Relaxed structures from a DFT study of Al on Li's site in LiNbO3 (R3c)

They can include metastable forms and reference structures, such as a clean host or a free molecule. Learned potentials proposed many of the starting structures, and made any amorphous part.

A periodic cell (AlLi15Nb16O48, charge +2), relaxed in r2SCAN:
80
Lattice="-5.1376 -8.8986 0 -10.2753 0 0 -5.1376 -2.9662 -9.2559" pbc="T T T"
Li -7.749 -7.398 -9.252
Al -5.136 -2.966 -9.094
Nb -17.893 -10.357 -8.57
Nb -12.901 -10.316 -8.569
Nb -15.433 -6.012 -8.567
Nb -10.273 -5.929 -8.539
O -9.422 -10.654 -7.799
O -14.784 -4.308 -7.799
O -6.611 -2.837 -7.8
O -14.499 -10.557 -7.651
O -12.159 -8.831 -7.677
O -9.275 -7.296 -7.676
O -11.96 -6.12 -7.681
O -6.823 -6.118 -7.683
O -9.592 -4.381 -7.676
O -11.84 -2.847 -7.678
O -17.302 -8.857 -7.646
O -14.433 -7.281 -7.648
Li -10.26 -8.916 -6.983
Li -12.86 -4.45 -6.981
Li -7.697 -4.43 -6.984
Li -15.411 -8.898 -6.848
Nb -12.824 -7.393 -6.211
Nb -7.731 -7.406 -6.211
Nb -10.271 -2.989 -6.212
Nb -5.137 -2.962 -6.165
O -16.084 -10.329 -5.369
O -10.984 -10.322 -5.36
O -13.839 -8.761 -5.37
O -8.724 -8.787 -5.367
O -16.319 -7.599 -5.364
O -13.524 -5.847 -5.364
O -6.115 -4.348 -5.354
O -8.582 -3.159 -5.358
O -13.725 -3.12 -5.352
O -11.165 -7.584 -5.33
O -8.398 -5.871 -5.336
O -11.265 -4.338 -5.338
Li -12.882 -10.375 -4.625
Li -17.957 -10.344 -4.626
Li -15.391 -5.967 -4.624
Li -10.274 -5.929 -4.64
Nb -15.409 -8.896 -3.929
Nb -10.289 -8.891 -3.912
Nb -7.698 -4.463 -3.912
Nb -12.83 -4.431 -3.912
O -6.822 -9.084 -3.071
O -14.728 -7.346 -3.066
O -9.273 -1.367 -3.068
O -11.958 -9.071 -3.014
O -9.604 -7.356 -3.024
O -11.842 -5.798 -3.023
O -6.72 -5.821 -3.005
O -9.377 -4.644 -3.024
O -4.232 -4.636 -3.027
O -12.145 -2.905 -3.009
O -7.031 -2.914 -3.026
O -4.145 -1.35 -3.027
Li -10.246 -2.952 -2.353
Li -12.867 -7.402 -2.349
Li -7.701 -7.446 -2.345
Li -5.134 -2.963 -2.296
Nb -10.275 -5.928 -1.644
Nb -5.109 -5.929 -1.621
Nb -7.72 -1.507 -1.622
Nb -2.584 -1.454 -1.623
O -13.723 -8.898 -0.689
O -8.387 -8.815 -0.749
O -5.979 -7.435 -0.689
O -11.29 -7.313 -0.746
O -13.72 -6.122 -0.74
O -8.576 -6.119 -0.737
O -10.963 -4.364 -0.741
O -5.802 -4.416 -0.721
O -8.72 -2.855 -0.747
O -3.552 -2.812 -0.724
O -6.066 -1.663 -0.716
O -11.123 -1.462 -0.687
Li -7.672 -4.416 -0.001
Li -5.125 -0.04 -0.001

A periodic cell (AlLi15Nb16O48, charge +1, atomic moments summing to 0.9 μB), relaxed in r2SCAN:
80
Lattice="-5.1376 -8.8986 0 -10.2753 0 0 -5.1376 -2.9662 -9.2559" pbc="T T T"
Li -7.731 -7.41 -9.253
Al -5.122 -2.969 -9.091
Nb -17.878 -10.388 -8.596
Nb -12.895 -10.31 -8.571
Nb -15.419 -6.044 -8.622
Nb -10.267 -5.922 -8.542
O -9.436 -10.635 -7.793
O -14.8 -4.287 -7.777
O -6.625 -2.835 -7.803
O -14.501 -10.555 -7.657
O -12.148 -8.832 -7.672
O -14.416 -7.291 -7.654
O -9.279 -7.296 -7.683
O -11.951 -6.114 -7.679
O -6.819 -6.097 -7.658
O -9.577 -4.384 -7.671
O -11.834 -2.871 -7.67
O -17.329 -8.879 -7.623
Li -10.244 -8.923 -6.99
Li -12.88 -4.459 -7.007
Li -7.678 -4.422 -6.992
Li -15.415 -8.9 -6.861
Nb -7.691 -7.384 -6.261
Nb -12.831 -7.394 -6.217
Nb -10.27 -2.988 -6.217
Nb -5.106 -2.972 -6.191
O -16.081 -10.331 -5.369
O -10.983 -10.328 -5.364
O -13.833 -8.767 -5.37
O -16.3 -7.603 -5.368
O -13.524 -5.842 -5.369
O -8.576 -3.151 -5.37
O -8.723 -8.738 -5.333
O -11.172 -7.581 -5.335
O -8.404 -5.868 -5.327
O -11.251 -4.342 -5.331
O -6.103 -4.329 -5.337
O -13.705 -3.112 -5.346
Li -7.68 -10.321 -4.634
Li -15.385 -5.961 -4.629
Li -10.266 -5.942 -4.648
Li -7.735 -1.484 -4.629
Nb -10.267 -8.92 -3.957
Nb -7.691 -4.49 -3.951
Nb -15.404 -8.891 -3.929
Nb -12.82 -4.428 -3.909
O -6.819 -9.08 -3.072
O -14.716 -7.345 -3.064
O -9.281 -1.362 -3.069
O -11.961 -9.06 -3.011
O -9.628 -7.385 -2.99
O -11.846 -5.801 -3.032
O -6.71 -5.831 -3.013
O -9.379 -4.628 -3.02
O -4.227 -4.634 -3.026
O -12.129 -2.907 -3.006
O -7.06 -2.921 -2.994
O -4.133 -1.368 -3.032
Li -7.712 -7.447 -2.363
Li -12.849 -7.406 -2.328
Li -10.227 -2.954 -2.345
Li -5.142 -2.97 -2.302
Nb -10.231 -5.924 -1.696
Nb -7.674 -1.494 -1.666
Nb -5.109 -5.929 -1.618
Nb -2.583 -1.458 -1.622
O -13.722 -8.883 -0.68
O -8.39 -8.822 -0.749
O -5.979 -7.436 -0.689
O -11.309 -7.285 -0.715
O -13.731 -6.109 -0.736
O -8.55 -6.118 -0.743
O -10.979 -4.36 -0.723
O -5.805 -4.412 -0.725
O -8.721 -2.801 -0.708
O -3.538 -2.822 -0.722
O -6.034 -1.66 -0.719
O -11.126 -1.453 -0.689
Li -7.677 -4.399 -0.014
Li -5.127 -0.021 -0.014

A periodic cell (AlLi37Nb38O114, charge +2), relaxed in r2SCAN:
190
Lattice="7.7065 10.3818 4.6279 12.8441 -1.4831 -4.6279 -5.1376 11.8649 -4.6279" pbc="T T T"
Al 7.706 10.381 -9.113
O 8.341 9.034 -7.829
O 6.224 10.505 -7.83
O 8.555 11.603 -7.83
Li 5.145 8.915 -6.976
Li 10.258 8.895 -6.975
Li 7.719 13.332 -6.976
Nb 10.294 5.931 -6.228
Nb 2.559 10.365 -6.228
Nb 7.706 10.381 -6.201
Nb 10.267 14.847 -6.228
O 12.164 2.985 -5.359
O 9.28 4.574 -5.365
O 6.809 5.744 -5.368
O 11.958 5.746 -5.357
O 4.452 7.475 -5.376
O 9.586 7.484 -5.39
O 1.565 9.017 -5.358
O 6.719 9.003 -5.399
O 11.85 9.016 -5.376
O -0.928 10.22 -5.357
O 4.256 10.203 -5.389
O 9.393 10.216 -5.397
O 1.891 11.922 -5.365
O 7.006 11.925 -5.398
O 12.171 11.924 -5.369
O 4.138 13.476 -5.369
O 9.276 13.458 -5.39
O 11.948 14.648 -5.364
O 6.816 14.653 -5.374
O 9.596 16.382 -5.358
O 11.882 17.94 -5.358
Li 10.278 2.981 -4.634
Li 2.565 7.412 -4.623
Li 7.708 7.405 -4.63
Li 12.849 7.414 -4.623
Li 0.011 11.856 -4.634
Li 5.128 11.869 -4.63
Li 10.284 11.871 -4.63
Li 7.706 16.32 -4.623
Li 12.831 16.309 -4.634
Nb 10.212 0.061 -3.965
Nb -2.484 13.371 -3.965
Nb 15.391 17.711 -3.965
Nb 7.712 4.448 -3.929
Nb 12.855 4.445 -3.917
Nb -0.009 8.89 -3.917
Nb 5.123 8.893 -3.93
Nb 10.287 8.888 -3.93
Nb 2.566 13.343 -3.929
Nb 7.709 13.363 -3.93
Nb 12.842 13.352 -3.929
Nb 10.272 17.808 -3.917
O 5.816 1.535 -3.052
O 10.968 1.536 -3.066
O 3.562 3.09 -3.061
O 8.702 3.079 -3.061
O 13.851 3.074 -3.057
O 11.171 4.262 -3.059
O 3.248 5.989 -3.052
O 8.39 5.984 -3.058
O 6.129 7.536 -3.067
O 11.272 7.53 -3.056
O -1.695 8.712 -3.057
O 3.454 8.717 -3.056
O 8.601 8.715 -3.073
O 13.739 8.715 -3.053
O 0.676 10.439 -3.058
O 5.817 10.438 -3.072
O 10.959 10.437 -3.067
O 16.093 10.437 -3.061
O -1.584 11.98 -3.067
O 3.557 11.987 -3.058
O 8.701 11.989 -3.072
O 0.884 13.169 -3.061
O 6.031 13.169 -3.068
O 11.172 13.17 -3.058
O 16.312 13.165 -3.052
O 8.393 14.895 -3.055
O 13.533 14.894 -3.06
O 0.991 16.441 -3.052
O 6.132 16.438 -3.053
O 11.272 16.441 -3.058
O 3.464 17.615 -3.061
O 13.735 17.627 -3.067
O 10.962 19.355 -3.057
O 8.612 -0.171 -3.042
O 6.025 4.256 -3.044
O 13.534 5.979 -3.043
O 0.981 7.536 -3.043
O 13.85 11.988 -3.044
O -1.883 14.872 -3.041
O 3.243 14.898 -3.043
O 16.391 16.441 -3.041
O 8.604 17.627 -3.043
Li 7.696 1.49 -2.299
Li -0.001 5.923 -2.31
Li 5.137 5.934 -2.313
Li 10.278 5.93 -2.316
Li 15.421 5.935 -2.31
Li 2.567 10.38 -2.316
Li 7.707 10.381 -2.334
Li 12.843 10.379 -2.313
Li 0.012 14.835 -2.299
Li 5.14 14.83 -2.313
Li 10.276 14.833 -2.316
Li 15.412 14.817 -2.299
Li 7.7 19.285 -2.31
Nb 0.024 2.971 -1.639
Nb 5.139 2.98 -1.634
Nb 10.277 2.971 -1.614
Nb 2.567 7.409 -1.611
Nb 7.706 7.417 -1.624
Nb 12.85 7.417 -1.611
Nb 17.965 7.433 -1.639
Nb 0.004 11.86 -1.614
Nb 5.14 11.863 -1.623
Nb 10.273 11.863 -1.624
Nb 15.4 11.859 -1.634
Nb 2.58 16.305 -1.634
Nb 7.702 16.318 -1.611
Nb 12.838 16.312 -1.614
Nb 5.129 20.739 -1.639
O 4.1 1.563 -0.773
O 1.69 2.783 -0.76
O 7.02 8.959 -0.76
O 17.296 8.971 -0.762
O 9.281 10.498 -0.76
O 6.817 11.687 -0.759
O 17.146 11.669 -0.772
O 1.873 17.913 -0.773
O 4.133 19.39 -0.761
O 1.679 0 -0.713
O 6.793 2.782 -0.736
O 4.452 4.492 -0.729
O 9.59 4.507 -0.741
O 1.568 6.048 -0.74
O 6.705 6.059 -0.742
O 11.853 6.055 -0.737
O 4.241 7.234 -0.729
O 9.38 7.233 -0.744
O 14.528 7.233 -0.739
O 1.887 8.953 -0.737
O 12.164 8.955 -0.731
O 19.71 10.352 -0.713
O 4.142 10.506 -0.746
O 14.434 10.507 -0.729
O 1.677 11.688 -0.739
O 11.949 11.676 -0.741
O 4.464 13.409 -0.742
O 9.596 13.406 -0.746
O 14.744 13.391 -0.737
O 11.852 14.949 -0.74
O 1.581 14.971 -0.737
O 6.713 14.955 -0.73
O 4.233 16.145 -0.728
O 9.379 16.136 -0.736
O 7.023 17.864 -0.74
O 1.729 20.792 -0.712
Li 2.566 4.46 0.002
Li 7.698 4.453 -0.007
Li 5.141 8.904 -0.013
Li 10.269 8.899 -0.013
Li 15.405 8.89 0.002
Li 7.71 13.342 -0.013
Li 12.846 13.339 -0.007
Li 2.576 13.354 -0.007
Li 5.149 17.794 0.002
Nb 5.143 5.944 0.705
Nb 10.275 5.926 0.687
Nb 2.564 10.384 0.688
Nb 7.706 10.381 0.675
Nb 12.831 10.38 0.705
Nb 5.145 14.819 0.705
Nb 10.28 14.833 0.687
O 8.699 9.014 1.546
O 6.026 10.205 1.545
O 8.395 11.924 1.546
O 3.467 5.747 1.582
O 5.835 7.481 1.597
O 10.945 7.478 1.585
O 3.573 9.028 1.585
O 13.839 9.026 1.582
O 11.153 10.21 1.597
O 6.13 13.452 1.597
O 8.601 14.636 1.585
O 5.814 16.369 1.582
Li 7.736 7.419 2.255
Li 5.128 11.835 2.258
Li 10.257 11.886 2.256

A periodic cell (AlLi37Nb38O114, charge +1, atomic moments summing to 0.9 μB), relaxed in r2SCAN:
190
Lattice="7.7065 10.3818 4.6279 12.8441 -1.4831 -4.6279 -5.1376 11.8649 -4.6279" pbc="T T T"
Al 7.713 10.377 -9.103
O 8.318 9.056 -7.803
O 6.215 10.512 -7.826
O 8.552 11.615 -7.817
Li 5.158 8.914 -6.993
Li 10.236 8.89 -6.999
Li 7.72 13.311 -6.978
Nb 10.294 5.926 -6.229
Nb 2.561 10.353 -6.23
Nb 7.717 10.36 -6.2
Nb 10.271 14.834 -6.233
O 12.159 2.986 -5.359
O 9.289 4.567 -5.359
O 6.818 5.741 -5.36
O 11.96 5.743 -5.355
O 4.438 7.477 -5.355
O 9.588 7.48 -5.389
O 1.576 9.004 -5.352
O 6.719 9.002 -5.383
O 11.857 9.004 -5.37
O -0.896 10.206 -5.351
O 4.261 10.2 -5.388
O 9.403 10.213 -5.389
O 1.892 11.909 -5.364
O 7.011 11.924 -5.408
O 12.169 11.912 -5.369
O 4.139 13.466 -5.363
O 9.277 13.452 -5.386
O 11.947 14.648 -5.359
O 6.815 14.655 -5.367
O 9.597 16.374 -5.356
O 11.885 17.934 -5.354
Li 10.284 2.984 -4.636
Li 2.562 7.403 -4.614
Li 7.71 7.4 -4.623
Li 12.851 7.408 -4.621
Li 0.022 11.846 -4.635
Li 5.138 11.862 -4.633
Li 10.291 11.87 -4.625
Li 7.707 16.314 -4.621
Li 12.829 16.311 -4.622
Nb 10.214 0.059 -3.966
Nb -2.491 13.352 -3.969
Nb 15.419 17.682 -3.995
Nb 7.714 4.443 -3.926
Nb 12.853 4.436 -3.919
Nb -0.009 8.892 -3.918
Nb 5.117 8.89 -3.927
Nb 10.29 8.882 -3.931
Nb 2.569 13.331 -3.926
Nb 7.712 13.351 -3.937
Nb 12.865 13.354 -3.936
Nb 10.272 17.797 -3.919
O 10.97 1.535 -3.068
O 3.566 3.086 -3.061
O 8.699 3.07 -3.058
O 13.845 3.067 -3.054
O 11.168 4.261 -3.054
O 8.392 5.982 -3.053
O 6.13 7.535 -3.06
O 11.274 7.523 -3.052
O -1.691 8.706 -3.053
O 8.606 8.712 -3.068
O 5.821 10.437 -3.064
O 10.966 10.427 -3.064
O 16.099 10.436 -3.051
O -1.583 11.967 -3.062
O 8.702 11.979 -3.072
O 0.883 13.158 -3.061
O 6.034 13.162 -3.065
O 11.18 13.157 -3.066
O 8.397 14.88 -3.051
O 13.54 14.883 -3.05
O 0.986 16.432 -3.05
O 11.269 16.434 -3.062
O 10.963 19.353 -3.063
O 8.617 -0.17 -3.035
O 5.819 1.537 -3.038
O 6.03 4.259 -3.033
O 3.25 5.989 -3.042
O 13.53 5.972 -3.038
O 0.986 7.531 -3.04
O 3.452 8.725 -3.039
O 13.74 8.721 -3.046
O 0.684 10.431 -3.049
O 3.56 11.977 -3.049
O 13.856 11.979 -3.037
O 16.317 13.165 -3.046
O -1.889 14.861 -3.033
O 3.247 14.875 -3.031
O 6.139 16.42 -3.049
O 16.397 16.422 -3.029
O 3.452 17.604 -3.047
O 8.601 17.625 -3.041
O 13.729 17.628 -3.045
Li 7.692 1.483 -2.286
Li 0.012 5.92 -2.32
Li 5.142 5.935 -2.308
Li 10.276 5.927 -2.315
Li 15.417 5.931 -2.311
Li 2.568 10.38 -2.307
Li 7.71 10.375 -2.324
Li 12.84 10.38 -2.318
Li 0.02 14.826 -2.289
Li 5.146 14.814 -2.314
Li 10.294 14.824 -2.317
Li 15.417 14.81 -2.294
Li 7.693 19.272 -2.31
Nb 5.166 20.755 -1.654
Nb 0.034 2.973 -1.639
Nb 5.145 2.972 -1.633
Nb 10.278 2.962 -1.616
Nb 2.565 7.408 -1.605
Nb 7.707 7.414 -1.619
Nb 12.857 7.415 -1.615
Nb 17.971 7.428 -1.631
Nb 0.001 11.854 -1.612
Nb 5.146 11.859 -1.622
Nb 10.28 11.864 -1.629
Nb 15.401 11.858 -1.634
Nb 2.595 16.312 -1.649
Nb 7.702 16.308 -1.612
Nb 12.864 16.348 -1.631
O 4.098 1.563 -0.766
O 1.691 2.795 -0.751
O 7.024 8.958 -0.75
O 17.292 8.967 -0.756
O 9.286 10.499 -0.754
O 6.821 11.688 -0.752
O 17.149 11.666 -0.775
O 1.858 17.903 -0.762
O 1.669 0.02 -0.697
O 6.795 2.775 -0.727
O 4.453 4.487 -0.722
O 9.577 4.49 -0.735
O 1.569 6.041 -0.736
O 6.706 6.056 -0.734
O 11.856 6.068 -0.714
O 4.241 7.233 -0.721
O 9.381 7.227 -0.74
O 14.535 7.228 -0.743
O 1.885 8.95 -0.722
O 12.161 8.948 -0.717
O 19.713 10.355 -0.707
O 4.146 10.505 -0.735
O 14.444 10.509 -0.716
O 1.678 11.686 -0.733
O 11.956 11.674 -0.743
O 4.467 13.406 -0.739
O 9.599 13.4 -0.748
O 14.753 13.39 -0.733
O 6.714 14.946 -0.722
O 1.568 14.962 -0.739
O 11.851 14.962 -0.749
O 4.235 16.145 -0.717
O 9.377 16.134 -0.733
O 7.024 17.851 -0.734
O 4.123 19.437 -0.686
O 1.719 20.796 -0.702
Li 7.696 4.449 -0.001
Li 2.569 4.46 0.002
Li 5.145 8.907 -0.008
Li 10.261 8.892 -0.016
Li 15.403 8.876 -0.001
Li 7.725 13.335 -0.011
Li 12.843 13.346 -0.023
Li 2.576 13.358 -0.028
Li 5.157 17.805 -0.01
Nb 5.143 5.936 0.71
Nb 10.283 5.902 0.676
Nb 2.565 10.384 0.69
Nb 7.712 10.378 0.684
Nb 12.834 10.376 0.7
Nb 5.148 14.818 0.707
Nb 10.303 14.838 0.676
O 3.463 5.743 1.584
O 10.903 7.449 1.637
O 5.839 7.474 1.607
O 3.572 9.027 1.593
O 8.698 9.017 1.555
O 13.84 9.019 1.586
O 6.027 10.205 1.553
O 11.163 10.224 1.611
O 8.397 11.924 1.552
O 6.125 13.45 1.604
O 8.612 14.629 1.58
O 5.822 16.365 1.585
Li 7.751 7.407 2.257
Li 5.126 11.842 2.258
Li 10.271 11.889 2.263

A periodic cell (AlLi15Nb16O48, charge +2), relaxed in HSE06:
80
Lattice="-5.1376 -8.8986 0 -10.2753 0 0 -5.1376 -2.9662 -9.2559" pbc="T T T"
Al -5.136 -2.964 -9.089
Nb -17.9 -10.361 -8.569
Nb -12.895 -10.32 -8.567
Nb -15.434 -6.004 -8.566
Nb -10.273 -5.929 -8.535
O -9.389 -10.676 -7.793
O -14.819 -4.328 -7.792
O -6.61 -2.797 -7.791
O -12.21 -8.853 -7.674
O -9.265 -7.238 -7.67
O -11.912 -6.157 -7.673
O -6.778 -6.153 -7.68
O -9.646 -4.404 -7.669
O -11.833 -2.792 -7.675
O -14.449 -10.596 -7.649
O -17.358 -8.883 -7.645
O -14.427 -7.218 -7.647
Li -10.263 -8.908 -7.001
Li -12.85 -4.451 -7.001
Li -7.702 -4.438 -7.003
Li -15.41 -8.898 -6.875
Nb -12.827 -7.393 -6.206
Nb -7.73 -7.407 -6.206
Nb -10.269 -2.986 -6.206
Nb -5.138 -2.963 -6.165
O -16.034 -10.346 -5.367
O -10.931 -10.343 -5.352
O -13.85 -8.71 -5.367
O -8.734 -8.728 -5.356
O -16.36 -7.634 -5.36
O -13.469 -5.87 -5.353
O -11.212 -7.618 -5.317
O -8.346 -5.894 -5.325
O -11.273 -4.28 -5.327
O -6.127 -4.293 -5.348
O -13.77 -3.156 -5.343
O -8.629 -3.196 -5.345
Li -12.882 -10.376 -4.65
Li -17.958 -10.342 -4.652
Li -15.389 -5.965 -4.65
Li -10.273 -5.928 -4.661
Nb -15.41 -8.895 -3.926
Nb -10.291 -8.89 -3.901
Nb -7.696 -4.466 -3.902
Nb -12.827 -4.429 -3.902
O -6.781 -9.115 -3.069
O -14.773 -7.368 -3.065
O -9.268 -1.316 -3.066
O -11.917 -9.109 -3.006
O -9.657 -7.373 -3.012
O -6.708 -5.768 -2.999
O -11.83 -5.744 -3.013
O -9.334 -4.683 -3.015
O -4.189 -4.674 -3.019
O -12.197 -2.924 -3.002
O -7.084 -2.934 -3.016
O -4.134 -1.294 -3.018
Li -12.862 -7.401 -2.379
Li -7.703 -7.444 -2.377
Li -10.247 -2.955 -2.383
Li -5.133 -2.964 -2.321
Nb -10.275 -5.926 -1.636
Nb -5.096 -5.934 -1.619
Nb -7.732 -1.513 -1.62
Nb -2.584 -1.44 -1.62
O -13.706 -8.92 -0.686
O -8.347 -8.83 -0.748
O -5.972 -7.408 -0.685
O -11.302 -7.255 -0.737
O -8.621 -6.156 -0.728
O -13.754 -6.149 -0.737
O -10.908 -4.383 -0.734
O -5.747 -4.445 -0.718
O -8.728 -2.812 -0.748
O -3.555 -2.752 -0.721
O -6.118 -1.696 -0.711
O -11.15 -1.467 -0.681
Li -7.667 -4.418 -0.026
Li -2.609 -4.425 -0.022
Li -5.131 -0.04 -0.026

A periodic cell (AlLi15Nb16O48, charge +1, net moment 1 μB), relaxed in HSE06:
80
Lattice="-5.1376 -8.8986 0 -10.2753 0 0 -5.1376 -2.9662 -9.2559" pbc="T T T"
Al -5.124 -2.964 -9.084
Nb -17.857 -10.37 -8.583
Nb -12.897 -10.313 -8.564
Nb -15.464 -6.045 -8.603
Nb -10.271 -5.926 -8.536
O -9.406 -10.676 -7.803
O -14.833 -4.311 -7.789
O -6.632 -2.796 -7.801
O -14.459 -10.592 -7.65
O -12.207 -8.852 -7.666
O -9.275 -7.238 -7.668
O -11.912 -6.152 -7.671
O -9.64 -4.407 -7.663
O -17.366 -8.881 -7.621
O -14.414 -7.218 -7.647
O -6.8 -6.137 -7.634
O -11.833 -2.816 -7.642
Li -10.244 -8.935 -7.005
Li -12.884 -4.457 -7.03
Li -7.688 -4.427 -7.013
Li -15.411 -8.892 -6.885
Nb -12.834 -7.389 -6.211
Nb -7.715 -7.394 -6.222
Nb -10.275 -2.988 -6.208
Nb -5.113 -2.976 -6.205
O -10.925 -10.355 -5.376
O -16.033 -10.347 -5.361
O -13.855 -8.709 -5.367
O -8.743 -8.719 -5.356
O -13.471 -5.867 -5.351
O -6.12 -4.287 -5.355
O -8.62 -3.184 -5.359
O -16.358 -7.635 -5.348
O -11.219 -7.618 -5.32
O -8.35 -5.893 -5.318
O -11.262 -4.285 -5.314
O -13.758 -3.16 -5.338
Li -12.861 -10.372 -4.659
Li -17.962 -10.332 -4.668
Li -10.267 -5.942 -4.659
Li -15.391 -5.955 -4.647
Nb -15.405 -8.892 -3.922
Nb -10.28 -8.91 -3.925
Nb -7.689 -4.457 -3.927
Nb -12.821 -4.425 -3.899
O -6.783 -9.113 -3.069
O -14.765 -7.366 -3.058
O -9.277 -1.32 -3.064
O -11.926 -9.118 -3.026
O -9.652 -7.43 -3.006
O -11.822 -5.75 -3.023
O -6.706 -5.761 -3.01
O -4.184 -4.676 -3.018
O -9.324 -4.648 -3.046
O -12.183 -2.928 -2.997
O -7.082 -2.917 -3.01
O -4.121 -1.318 -3.029
Li -12.826 -7.403 -2.361
Li -7.71 -7.435 -2.392
Li -10.238 -2.96 -2.38
Li -5.137 -2.969 -2.324
Nb -10.226 -5.915 -1.692
Nb -5.102 -5.933 -1.607
Nb -7.714 -1.508 -1.627
Nb -2.587 -1.443 -1.613
O -8.363 -8.836 -0.751
O -13.704 -8.92 -0.687
O -5.98 -7.405 -0.686
O -11.377 -7.284 -0.702
O -8.586 -6.157 -0.735
O -13.777 -6.126 -0.721
O -5.759 -4.433 -0.72
O -10.949 -4.324 -0.675
O -8.719 -2.797 -0.74
O -3.553 -2.758 -0.715
O -6.104 -1.689 -0.707
O -11.159 -1.458 -0.676
Li -7.676 -4.414 -0.026
Li -2.596 -4.43 -0.005
Li -5.151 -0.014 -0.042

A periodic cell (AlLi15Nb16O48, charge +2), relaxed in DD-RSH-CAM:
80
Lattice="-5.1376 -8.8986 0 -10.2753 0 0 -5.1376 -2.9662 -9.2559" pbc="T T T"
Al -5.136 -2.963 -9.097
Nb -17.903 -10.361 -8.565
Nb -12.892 -10.322 -8.563
Nb -15.433 -6 -8.562
Nb -10.272 -5.928 -8.535
O -9.381 -10.695 -7.802
O -14.839 -4.325 -7.8
O -6.597 -2.78 -7.8
O -12.232 -8.855 -7.674
O -9.257 -7.215 -7.666
O -11.897 -6.175 -7.67
O -6.766 -6.17 -7.68
O -9.669 -4.408 -7.665
O -11.824 -2.772 -7.675
O -14.429 -10.619 -7.643
O -17.389 -8.889 -7.638
O -14.416 -7.189 -7.64
Li -10.264 -8.906 -7.009
Li -12.848 -4.45 -7.009
Li -7.702 -4.439 -7.011
Li -15.41 -8.898 -6.878
Nb -12.826 -7.393 -6.204
Nb -7.732 -7.407 -6.204
Nb -10.268 -2.988 -6.204
Nb -5.138 -2.963 -6.176
O -16.012 -10.349 -5.366
O -13.859 -8.69 -5.368
O -8.742 -8.706 -5.351
O -16.373 -7.652 -5.36
O -10.906 -10.348 -5.35
O -11.225 -7.638 -5.316
O -13.446 -5.874 -5.348
O -8.323 -5.896 -5.323
O -11.283 -4.259 -5.325
O -6.135 -4.269 -5.346
O -13.787 -3.175 -5.342
O -8.644 -3.214 -5.341
Li -12.883 -10.377 -4.658
Li -17.959 -10.341 -4.659
Li -15.388 -5.966 -4.658
Li -10.274 -5.928 -4.67
Nb -15.409 -8.895 -3.928
Nb -10.294 -8.89 -3.898
Nb -7.695 -4.468 -3.898
Nb -12.826 -4.427 -3.898
O -6.77 -9.13 -3.069
O -14.792 -7.369 -3.065
O -9.26 -1.299 -3.066
O -11.906 -9.124 -3.004
O -9.682 -7.376 -3.011
O -6.7 -5.751 -2.997
O -11.819 -5.721 -3.012
O -9.321 -4.704 -3.013
O -4.174 -4.696 -3.015
O -12.215 -2.925 -3
O -7.111 -2.936 -3.013
O -4.123 -1.27 -3.014
Li -12.86 -7.397 -2.395
Li -7.708 -7.443 -2.393
Li -10.245 -2.958 -2.398
Li -5.133 -2.963 -2.325
Nb -10.276 -5.927 -1.632
Nb -5.095 -5.938 -1.611
Nb -7.736 -1.512 -1.612
Nb -2.582 -1.438 -1.611
O -8.332 -8.828 -0.751
O -8.738 -2.8 -0.75
O -13.696 -8.928 -0.677
O -5.97 -7.396 -0.677
O -11.313 -7.237 -0.734
O -13.76 -6.163 -0.741
O -8.631 -6.175 -0.725
O -5.726 -4.451 -0.713
O -10.886 -4.382 -0.731
O -3.56 -2.73 -0.716
O -6.134 -1.712 -0.707
O -11.162 -1.47 -0.673
Li -7.665 -4.418 -0.032
Li -2.611 -4.424 -0.028
Li -5.132 -0.043 -0.032

A periodic cell (AlLi15Nb16O48, charge +1, net moment 1 μB), relaxed in DD-RSH-CAM:
80
Lattice="-5.1376 -8.8986 0 -10.2753 0 0 -5.1376 -2.9662 -9.2559" pbc="T T T"
Al -5.124 -2.964 -9.075
Nb -17.854 -10.365 -8.587
Nb -12.901 -10.316 -8.569
Nb -15.471 -6.047 -8.603
Nb -10.272 -5.927 -8.535
O -9.394 -10.696 -7.806
O -14.853 -4.314 -7.796
O -6.625 -2.777 -7.804
O -12.232 -8.858 -7.669
O -9.265 -7.217 -7.668
O -11.898 -6.17 -7.669
O -9.666 -4.411 -7.662
O -14.442 -10.612 -7.648
O -17.385 -8.884 -7.624
O -14.411 -7.19 -7.642
O -6.784 -6.149 -7.631
O -11.831 -2.792 -7.637
Li -10.246 -8.936 -7.014
Li -12.88 -4.454 -7.037
Li -7.689 -4.431 -7.018
Li -15.41 -8.893 -6.882
Nb -12.834 -7.389 -6.21
Nb -7.72 -7.399 -6.213
Nb -10.274 -2.988 -6.206
Nb -5.111 -2.976 -6.203
O -16.011 -10.35 -5.36
O -10.901 -10.356 -5.378
O -13.863 -8.69 -5.366
O -8.746 -8.707 -5.36
O -6.128 -4.268 -5.359
O -8.633 -3.2 -5.361
O -16.373 -7.652 -5.347
O -11.234 -7.636 -5.32
O -13.448 -5.873 -5.346
O -8.328 -5.901 -5.317
O -11.268 -4.264 -5.31
O -13.772 -3.18 -5.337
Li -12.86 -10.373 -4.663
Li -17.96 -10.333 -4.669
Li -10.267 -5.939 -4.667
Li -15.389 -5.955 -4.649
Nb -15.405 -8.893 -3.923
Nb -10.281 -8.907 -3.918
Nb -7.69 -4.453 -3.917
Nb -12.82 -4.426 -3.894
O -6.767 -9.126 -3.067
O -14.786 -7.374 -3.055
O -9.271 -1.302 -3.062
O -11.912 -9.133 -3.025
O -9.664 -7.429 -3.018
O -11.812 -5.729 -3.019
O -6.698 -5.743 -3.007
O -9.309 -4.652 -3.049
O -4.167 -4.693 -3.016
O -12.204 -2.929 -2.995
O -7.095 -2.921 -3.015
O -4.116 -1.296 -3.027
Li -12.82 -7.4 -2.367
Li -7.712 -7.435 -2.403
Li -10.239 -2.961 -2.388
Li -5.135 -2.968 -2.328
Nb -10.227 -5.917 -1.693
Nb -5.096 -5.937 -1.608
Nb -7.726 -1.511 -1.621
Nb -2.586 -1.434 -1.614
O -8.347 -8.837 -0.753
O -13.702 -8.933 -0.68
O -5.971 -7.396 -0.679
O -11.393 -7.287 -0.698
O -8.599 -6.173 -0.729
O -13.787 -6.138 -0.72
O -5.737 -4.441 -0.717
O -10.936 -4.306 -0.668
O -8.721 -2.787 -0.745
O -3.559 -2.732 -0.712
O -6.126 -1.704 -0.703
O -11.172 -1.451 -0.669
Li -7.674 -4.415 -0.031
Li -2.592 -4.425 -0.015
Li -5.156 -0.017 -0.049
